Relaxed structures: YScN2

One point defect at a time was put into YScN2: N vacancy (next to 1 Sc and 5 Y); Sc vacancy (site 1 of 2); Sc interstitial. The perfect cell has 32 atoms. Its lattice was held, and the atoms relaxed.

YScN2 (C2/m), relaxed in r2SCAN (our DFT code):
{"group": "C2/m", "cell": {"a": 10.499, "b": 4.733, "c": 9.39, "beta": 116.31}, "sites": [["N", "4i", 0.1163, 0.5, 0.6745], ["N", "4i", 0.124, 0, 0.9298], ["N", "4i", 0.1249, 0, 0.4455], ["N", "4i", 0.1337, 0.5, 0.2013], ["Sc", "4i", 0.1226, 0, 0.6773], ["Sc", "4i", 0.1235, 0.5, 0.4406], ["Y", "4i", 0.1243, 0.5, 0.9333], ["Y", "4i", 0.1283, 0, 0.1975]]}

YScN2 (C2/m), relaxed in PBEsol (our DFT code):
{"group": "C2/m", "cell": {"a": 10.419, "b": 4.696, "c": 9.32, "beta": 116.32}, "sites": [["N", "4i", 0.1162, 0.5, 0.6749], ["N", "4i", 0.124, 0, 0.9302], ["N", "4i", 0.125, 0, 0.4456], ["N", "4i", 0.1339, 0.5, 0.2015], ["Sc", "4i", 0.122, 0, 0.6776], ["Sc", "4i", 0.1241, 0.5, 0.4405], ["Y", "4i", 0.1239, 0.5, 0.9331], ["Y", "4i", 0.1288, 0, 0.197]]}

YScN2 (C2/m), relaxed in vdW-DF3-opt2 (Quantum ESPRESSO):
{"group": "C2/m", "cell": {"a": 10.465, "b": 4.716, "c": 9.361, "beta": 116.32}, "sites": [["N", "4i", 0.1161, 0.5, 0.675], ["N", "4i", 0.124, 0, 0.9302], ["N", "4i", 0.1251, 0, 0.4456], ["N", "4i", 0.1339, 0.5, 0.2013], ["Sc", "4i", 0.122, 0, 0.6776], ["Sc", "4i", 0.1241, 0.5, 0.4406], ["Y", "4i", 0.1239, 0.5, 0.9332], ["Y", "4i", 0.1288, 0, 0.197]]}

A neutral N vacancy (next to 1 Sc and 5 Y) in YScN2 (C2/m), 32-atom cell, relaxed in r2SCAN (our DFT code):
31
Lattice="5.2496 -2.3663 0.012 1.0691 2.3663 8.4202 -5.2496 -7.099 -0.012" pbc="T T T"
Y -1.563 -7.093 0.564
N -1.589 -4.725 0.567
Y -1.524 -2.373 0.596
N 3.631 -2.375 0.601
N 0.568 -7.094 1.682
Y 0.503 -4.741 1.746
N 0.545 -2.372 1.675
Y 0.534 0.005 1.671
N -2.582 -7.1 2.732
Sc -2.647 -4.73 2.719
N 2.666 -4.732 2.741
Sc 2.616 -2.371 2.692
Sc -0.542 -7.097 3.707
Sc -0.548 -2.369 3.707
N 4.701 -2.369 3.748
N -0.553 -4.73 3.753
N -3.625 -4.733 4.665
Sc 1.615 -4.718 4.741
N 1.63 -2.366 4.683
Sc 1.632 -0.013 4.709
Sc 3.736 -2.356 5.608
Sc -1.563 -4.738 5.692
N -1.586 -2.354 5.684
N 3.648 -0.015 5.691
N 0.528 -4.726 6.734
Y 0.477 -2.358 6.737
N 0.497 -0.005 6.742
Y 0.526 -7.107 6.751
N -2.582 -4.733 7.816
Y 2.638 -4.788 7.875
Y 2.655 0.055 7.86

A neutral N vacancy (next to 1 Sc and 5 Y) in YScN2 (C2/m), 32-atom cell, relaxed in PBEsol (our DFT code):
31
Lattice="5.2096 -2.3481 0.0111 1.0597 2.3481 8.3567 -5.2096 -7.0443 -0.0111" pbc="T T T"
Y -1.548 -7.04 0.561
N -1.574 -4.688 0.559
Y -1.508 -2.354 0.595
N 3.6 -2.357 0.595
N 0.567 -7.038 1.667
Y 0.503 -4.705 1.735
N 0.539 -2.355 1.658
Y 0.535 0.005 1.656
N -2.561 -7.045 2.71
Sc -2.62 -4.693 2.697
N 2.647 -4.696 2.719
Sc 2.603 -2.352 2.668
Sc -0.532 -7.043 3.68
N -0.545 -4.693 3.723
N 4.665 -2.351 3.718
Sc -0.537 -2.35 3.68
N -3.598 -4.696 4.631
N 1.616 -2.347 4.649
Sc 1.596 -4.682 4.705
Sc 1.614 -0.013 4.671
N -1.574 -2.334 5.645
Sc 3.702 -2.337 5.563
N 3.617 -0.016 5.649
Sc -1.559 -4.702 5.652
Y 0.515 -7.051 6.703
N 0.523 -4.689 6.685
Y 0.463 -2.339 6.688
N 0.484 -0.005 6.695
Y 2.611 -4.753 7.818
N -2.563 -4.697 7.757
Y 2.63 0.057 7.799

A neutral Sc vacancy (site 1 of 2) in YScN2 (C2/m), 32-atom cell, spin-polarized, relaxed in r2SCAN (our DFT code):
31
Lattice="5.2496 -2.3663 0.012 1.0691 2.3663 8.4202 -5.2496 -7.099 -0.012" pbc="T T T"
N -1.504 -4.723 0.36
Y -1.631 -7.054 0.569
Y -1.602 -2.408 0.603
N 3.658 -2.37 0.555
N 0.347 -7.086 1.638
Y 0.494 -4.759 1.703
N 0.519 -2.375 1.693
Y 0.541 0.04 1.696
Sc 2.618 -2.367 2.732
N -2.601 -7.316 2.757
N 2.685 -4.514 2.751
Sc -0.548 -7.078 3.701
Sc -0.559 -2.378 3.696
N -0.354 -4.754 3.846
N 4.736 -2.36 3.783
Sc 1.638 -4.77 4.694
N 1.658 -2.351 4.687
Sc 1.621 0.029 4.696
N -3.682 -4.759 4.77
Sc -1.539 -4.739 5.609
N -1.585 -2.398 5.648
Sc 3.708 -2.356 5.715
N 3.647 0.02 5.688
N 0.523 -4.743 6.734
Y 0.556 -2.373 6.731
N 0.515 0.011 6.719
Y 0.516 -7.093 6.808
N 2.693 -2.372 7.815
N -2.615 -4.725 7.868
Y 2.654 -4.725 7.877
Y 2.629 -0.003 7.874

A neutral Sc vacancy (site 1 of 2) in YScN2 (C2/m), 32-atom cell, spin-polarized, relaxed in PBEsol (our DFT code) (doubtful):
31
Lattice="5.2096 -2.3481 0.0111 1.0597 2.3481 8.3567 -5.2096 -7.0443 -0.0111" pbc="T T T"
N -1.49 -4.686 0.354
Y -1.616 -7.003 0.57
Y -1.585 -2.387 0.601
N 3.616 -2.355 0.57
N 0.348 -7.031 1.608
Y 0.503 -4.729 1.687
N 0.515 -2.357 1.678
Y 0.549 0.046 1.68
N -2.576 -7.26 2.735
N 2.675 -4.481 2.73
Sc 2.607 -2.346 2.706
Sc -0.521 -7.025 3.669
Sc -0.55 -2.359 3.665
N -0.344 -4.723 3.814
N 4.706 -2.338 3.755
Sc 1.625 -4.756 4.657
N 1.643 -2.334 4.654
Sc 1.61 0.052 4.653
N -3.656 -4.719 4.751
Sc -1.56 -4.705 5.564
N -1.574 -2.381 5.605
N 3.612 0.022 5.647
Sc 3.67 -2.338 5.675
N 0.515 -4.704 6.69
Y 0.546 -2.356 6.674
N 0.501 0.008 6.678
Y 0.503 -7.037 6.753
N -2.603 -4.688 7.808
Y 2.623 -4.69 7.823
N 2.669 -2.353 7.751
Y 2.602 -0.001 7.814

A neutral Sc interstitial in YScN2 (C2/m), 32-atom cell, relaxed in r2SCAN (our DFT code):
33
Lattice="5.2496 -2.3663 0.012 1.0691 2.3663 8.4202 -5.2496 -7.099 -0.012" pbc="T T T"
Y -1.561 -2.323 0.613
Y -1.576 -7.06 0.691
N -1.612 -4.684 0.663
N 3.669 -2.327 0.702
N 0.562 -7.025 1.731
Y 0.551 -4.69 1.703
Y 0.514 0.088 1.7
N 0.578 -2.321 1.789
Sc -2.604 -4.589 2.675
N -2.582 -6.976 2.771
N 2.703 -4.702 2.768
Sc 2.669 -2.362 2.838
Sc -0.596 -6.932 3.735
Sc -0.468 -2.458 3.718
N -0.524 -4.684 3.772
N 4.744 -2.307 3.797
Sc 1.513 0.476 4.478
N -3.662 -4.602 4.692
N 1.635 -2.503 4.729
Sc 1.614 -4.734 4.753
Sc 4.061 -2.747 5.703
N -1.556 -2.43 5.733
N 3.647 0.176 5.718
Sc -1.57 -4.711 5.764
Sc 2.227 -1.177 6.124
N 0.616 -0.051 6.738
Y 0.517 -7.065 6.833
N 0.488 -4.789 6.799
Y 0.346 -2.612 6.991
N 2.705 -2.292 7.796
N -2.608 -4.666 7.898
Y 2.604 -4.713 7.947
Y 2.71 0.207 8.222

A neutral Sc interstitial in YScN2 (C2/m), 32-atom cell, relaxed in PBEsol (our DFT code):
33
Lattice="5.2096 -2.3481 0.0111 1.0597 2.3481 8.3567 -5.2096 -7.0443 -0.0111" pbc="T T T"
Y -1.546 -2.305 0.611
Y -1.561 -7.007 0.681
N -1.6 -4.648 0.662
N 3.643 -2.309 0.698
N 0.561 -6.971 1.72
Y 0.549 -4.652 1.689
Y 0.517 0.087 1.682
N 0.575 -2.301 1.778
N -2.559 -6.924 2.748
N 2.683 -4.664 2.748
Sc -2.582 -4.556 2.657
Sc 2.651 -2.338 2.811
Sc -0.585 -6.883 3.705
N -0.519 -4.648 3.744
Sc -0.465 -2.433 3.694
N 4.708 -2.29 3.764
Sc 1.501 0.465 4.446
Sc 1.594 -4.696 4.72
N -3.636 -4.566 4.659
N 1.613 -2.484 4.687
Sc -1.564 -4.675 5.725
Sc 4.025 -2.719 5.663
N -1.551 -2.411 5.689
N 3.622 0.175 5.674
Sc 2.206 -1.171 6.079
N 0.481 -4.754 6.744
N 0.607 -0.049 6.692
Y 0.509 -7.016 6.783
Y 0.342 -2.586 6.939
N 2.683 -2.277 7.744
N -2.588 -4.63 7.834
Y 2.583 -4.674 7.886
Y 2.687 0.2 8.156

A neutral Sc interstitial in YScN2 (C2/m), 32-atom cell, relaxed in vdW-DF3-opt2 (Quantum ESPRESSO):
33
Lattice="5.2325 -2.3581 0.0111 1.0643 2.3581 8.3932 -5.2325 -7.0743 -0.0111" pbc="T T T"
Y -1.553 -2.315 0.612
Y -1.567 -7.037 0.684
N -1.607 -4.668 0.665
N 3.661 -2.319 0.698
N 0.564 -7.001 1.727
Y 0.552 -4.672 1.697
Y 0.519 0.087 1.689
N 0.577 -2.311 1.785
Sc -2.592 -4.575 2.669
N -2.57 -6.958 2.759
N 2.695 -4.683 2.76
Sc 2.662 -2.346 2.823
Sc -0.587 -6.914 3.721
Sc -0.468 -2.442 3.709
N -0.522 -4.668 3.761
N 4.728 -2.3 3.78
Sc 1.508 0.467 4.464
Sc 1.601 -4.715 4.74
N -3.651 -4.586 4.679
N 1.619 -2.492 4.707
Sc -1.571 -4.695 5.749
Sc 4.044 -2.731 5.687
N -1.561 -2.421 5.714
N 3.639 0.173 5.7
Sc 2.216 -1.176 6.106
N 0.61 -0.048 6.725
Y 0.513 -7.046 6.813
N 0.483 -4.774 6.774
Y 0.34 -2.597 6.97
N 2.693 -2.287 7.779
Y 2.593 -4.694 7.92
N -2.598 -4.649 7.868
Y 2.7 0.202 8.192
